Trigonal RuNi6Ag3 from first principles

This crystal was built from RuCo6Ag3 (P3m1; itself made from Co by substitution) by replacing Co by Ni.

The geometry is from r2SCAN (our DFT code, 500 eV cutoff) under symmetry constraints. Values from PBEsol (our DFT code) follow a separate relaxation.

Computing times, on virtual CPUs of a shared AMD EPYC server
Method | k-points | One run
r2SCAN (our DFT code) | 13×13×2 | 2.7 min on 2 CPUs
r2SCAN (VASP) | 13×13×2 | not given
PBEsol (our DFT code) | 13×13×2 | 2.4 min on 1 CPU
r2SCAN (our DFT code, second run) | 13×13×2 | 3.5 min on 1 CPU
One run is the wall time to compute the 10-atom cell from scratch, at fixed geometry with those k-points, plus any analysis of its bands, orbitals and charges, which differs between methods.

r2SCAN tends to overstate a metal's moments. Bulk RuNi6Ag3 was computed with parallel spins. At its relaxed geometry under PBEsol, one antiparallel start ends within 15 meV per magnetic atom, so the true order is left open. That test may not hold for r2SCAN, which finds much larger moments.

{"space_group": "P3m1 (No. 156)", "abc_angstrom": [2.661, 2.661, 21.196], "angles": [90, 90, 120], "sites": [["Ni", "1c", 0.6667, 0.3333, 0.1695], ["Ni", "1c", 0.6667, 0.3333, 0.3566], ["Ni", "1b", 0.3333, 0.6667, 0.4473], ["Ni", "1c", 0.6667, 0.3333, 0.5344], ["Ni", "1c", 0.6667, 0.3333, 0.7483], ["Ni", "1b", 0.3333, 0.6667, 0.8351], ["Ru", "1b", 0.3333, 0.6667, 0.2622], ["Ag", "1b", 0.3333, 0.6667, 0.0632], ["Ag", "1b", 0.3333, 0.6667, 0.6411], ["Ag", "1c", 0.6667, 0.3333, 0.9421]]}

Property | Method and value
Formation energy (eV/atom) | r2SCAN gives 0.239, PBEsol gives 0.212
Spin moment per atom (μB) | r2SCAN gives 0.32, PBEsol gives 0.24
Volume per atom (Å³) | r2SCAN gives 13.00, PBEsol gives 12.71

It has no band gap in r2SCAN, and the states at the Fermi level are mainly Ni d. The hybrid HSE06 in our DFT code has no result, as its electronic state failed the program's own checks.

At 0 K, the machine-learned potential MACE-MPA-0 finds no imaginary vibration at the zone centre. In r2SCAN it is unstable against its elements.